Crystal record: NbHf3O8 (C2/m)

This crystal was derived from NbTi3O8 (C2/m; itself made from TiO2 by substitution) by replacing Ti by Hf.

PBE: plane-wave DFT (VASP), gave the structure
MACE-MPA-0: machine-learned potential, relaxed for itself

Computing times, on virtual CPUs of a shared server
Method | k-points | One run
PBE (VASP) | 7×7×7 | 2.1 min on 4 CPUs
SCAN (VASP) | 7×7×7 | 3.2 min on 8 CPUs
MACE-MPA-0 | n/a | under 1 s on 1 CPU
One run is the wall time to compute the 12-atom cell from scratch, at fixed geometry with those k-points, plus any analysis of its bands, orbitals and charges, which differs between methods.

data_NbHf3O8
_symmetry_space_group_name_H-M 'C2/m'
_symmetry_Int_Tables_number 12
_cell_length_a 9.735
_cell_length_b 6.389
_cell_length_c 4.841
_cell_angle_alpha 90
_cell_angle_beta 90.38
_cell_angle_gamma 90
loop_
_atom_site_label
_atom_site_fract_x
_atom_site_fract_y
_atom_site_fract_z
O1 0.0966 0.2462 0.3018
O2 0.3476 0 0.1943
O3 0.1523 0 0.7954
Hf1 0 0.5 0.5
Hf2 0.25 0.25 0
Nb1 0 0 0.5

Method | Formation energy (eV/atom) | Volume per atom (Å³) | Bulk modulus (GPa)
PBE | −3.246 | 12.54 | n/a
MACE-MPA-0 | −3.417 | 12.66 | 208

It has no band gap in PBE, and the states at the Fermi level are mainly Nb d.

At 0 K, MACE-MPA-0 finds no imaginary vibration in a supercell of 24 atoms.